Orthorhombic InSbSeTe2 from first principles

InSbSeTe2 was modelled from BiSbSeTe2 (Imm2; itself made from Sb2Te3 by substitution) by replacing Bi by In.

How was it computed?
Structure relaxed by PBE in the program VASP. Relaxed separately: the machine-learned potential PET-MAD-S 1.6.

Computing times, on virtual CPUs of a shared server
Method | k-points | One run
PBE (VASP) | 8×8×8 | 3 min on 4 CPUs
r2SCAN (VASP) | 8×8×8 | 6.1 min on 8 CPUs
PET-MAD-S 1.6 | n/a | under 1 s on 1 CPU
One run is the wall time to compute the 10-atom cell from scratch, at fixed geometry with those k-points, plus any analysis of its bands, orbitals and charges, which differs between methods.

A machine-learned potential finds that this structure, once disturbed, distorts and gains at least 7 meV per atom. The density of states is a broadened average over interpolated bands, and can be 20% or more from the value at the Fermi level itself.

What does the calculation predict?
Property | PBE | PET-MAD-S 1.6
Formation energy (eV/atom) | −0.109 | −0.143
Volume per atom (Å³) | 29.91 | 29.16
Density of states at E_F (states/eV per atom) | 0.47 | n/a

It has no band gap in PBE.

What is known of its stability?
At 0 K, PET-MAD-S 1.6 finds it unstable, with imaginary vibration at the zone centre (down to 37i cm⁻¹).

Where are the atoms?
The crystal is orthorhombic (Imm2). Its primitive cell in extended XYZ format, in Å:
10
Lattice="4.3834 0 0 0 0 -6.1087 -2.1917 11.1715 3.0544" pbc="T T T"
Se 2.192 4.47 -3.054
Se 2.192 0.016 0
Sb 0 2.326 -3.054
Sb 2.192 4.366 0
Te 2.192 8.757 -3.054
Te 0 2.264 0
Te 0 6.707 0
Te 2.192 0.189 -3.054
In 2.192 8.901 0
In 0 6.689 -3.054